Crystal record: Ti5CN4 (I4/m)

The starting structure is that of TiN (Fm-3m), with 1/5 of the N replaced by C in one ordered arrangement.

VASP relaxed the cell in PBE, with PBE PAW potentials (C, N, Ti_sv), a 520 eV cutoff, Gaussian smearing of 0.1 eV. A copy was also relaxed with the machine-learned potential MACE-MPA-0.

Computing times, on virtual CPUs of a shared server
Method | k-points | One run
PBE (VASP) | 7×7×7 | 1.8 min on 2 CPUs
SCAN (VASP) | 7×7×7 | 2.9 min on 6 CPUs
MACE-MPA-0 | n/a | under 1 s on 1 CPU
One run is the wall time to compute the 10-atom cell from scratch, at fixed geometry with those k-points, plus any analysis of its bands, orbitals and charges, which differs between methods.

The density of states is a broadened average over interpolated bands, and can be 20% or more from the value at the Fermi level itself. The formation energy's elemental references include diamond-cubic C.

data_Ti5CN4
_symmetry_space_group_name_H-M 'I4/m'
_symmetry_Int_Tables_number 87
_cell_length_a 6.744
_cell_length_b 6.744
_cell_length_c 4.267
_cell_angle_alpha 90
_cell_angle_beta 90
_cell_angle_gamma 90
loop_
_atom_site_label
_atom_site_fract_x
_atom_site_fract_y
_atom_site_fract_z
C1 0 0 0
N1 0.1998 0.3994 0
Ti1 0.2974 0.0968 0
Ti2 0 0 0.5

Method | Formation energy (eV/atom) | Bulk modulus (GPa) | Density of states within 0.4 eV of E_F (states/eV per atom)
PBE | −1.590 | n/a | 0.38
MACE-MPA-0 | −1.638 | 273 | n/a

At 0 K, MACE-MPA-0 finds no imaginary vibration in a supercell of 80 atoms.